Zn2OSe (I-42d)

The starting structure is a calculated one from the Alexandria database (agm002871268).

VASP relaxed the cell in HSE06, with PBE PAW potentials (O, Zn, Se), a 520 eV cutoff, Gaussian smearing of 0.02 eV, 25% exact exchange screened at 0.2 1/Å, Pulay mixing, and energies, forces and stresses corrected to twice the k-points along each axis by r2SCAN's change. A copy was also relaxed with r2SCAN (VASP) and the machine-learned potential SevenNet-l3i5.

Computing times, on virtual CPUs of a shared Intel Xeon server
Method | k-points | One run
HSE06 (VASP) | 3×3×3 | 12 min on 4 CPUs
r2SCAN (VASP) | 7×7×7 | 4.6 min on 4 CPUs
HSE12 (VASP) | 3×3×3 | 13 min on 4 CPUs
SevenNet-l3i5 | n/a | under 1 s on 1 CPU
One run is the wall time to compute the 8-atom cell from scratch, at fixed geometry with those k-points, plus any analysis of its bands, orbitals and charges, which differs between methods. Semilocal runs correct the energies, forces and stresses of HSE06 (VASP) and HSE12 (VASP) for a coarse k-mesh, and a single run's time leaves them out.

The HSE06 k-mesh is coarse, which can put its gap about 0.05 eV off.

Property | HSE06 | r2SCAN | SevenNet-l3i5
Band gap (eV) | 1.77 | 1.15 | n/a
Formation energy (eV/atom) | −1.106 | −1.154 | −0.957
Volume per atom (Å³) | 16.71 | 16.47 | 17.32
Bulk modulus (GPa) | n/a | n/a | 85
Harmonic-mean electron mass (m_e) | n/a | 0.131 | n/a
Harmonic-mean hole mass (m_e) | n/a | 0.41 | n/a

SG4 typically makes a semiconductor's gap 1.2 eV too narrow. SG4 in the program VASP disagrees on the band gap, giving 0.53 eV. Local-orbital PBEsol+D3(BJ) in the program GPAW disagrees on the band gap, giving 0.54 eV.

At 0 K, PBEsol in the program VASP finds no imaginary vibration at the zone centre.

The crystal is tetragonal (I-42d). Its primitive cell in extended XYZ format, in Å:
8
Lattice="-2.5704 2.5704 5.0588 2.5704 -2.5704 5.0588 2.5704 2.5704 -5.0588" pbc="T T T"
O 0 2.57 2.529
O 0 0 0
Zn 1.285 1.659 3.794
Zn 1.659 -1.285 6.324
Zn 1.285 0.912 -1.265
Zn 0.912 3.856 1.265
Se 2.57 0 2.529
Se 0 0 5.059

Zn has 2 O at 2.02 and 2 Se at 2.45 Å.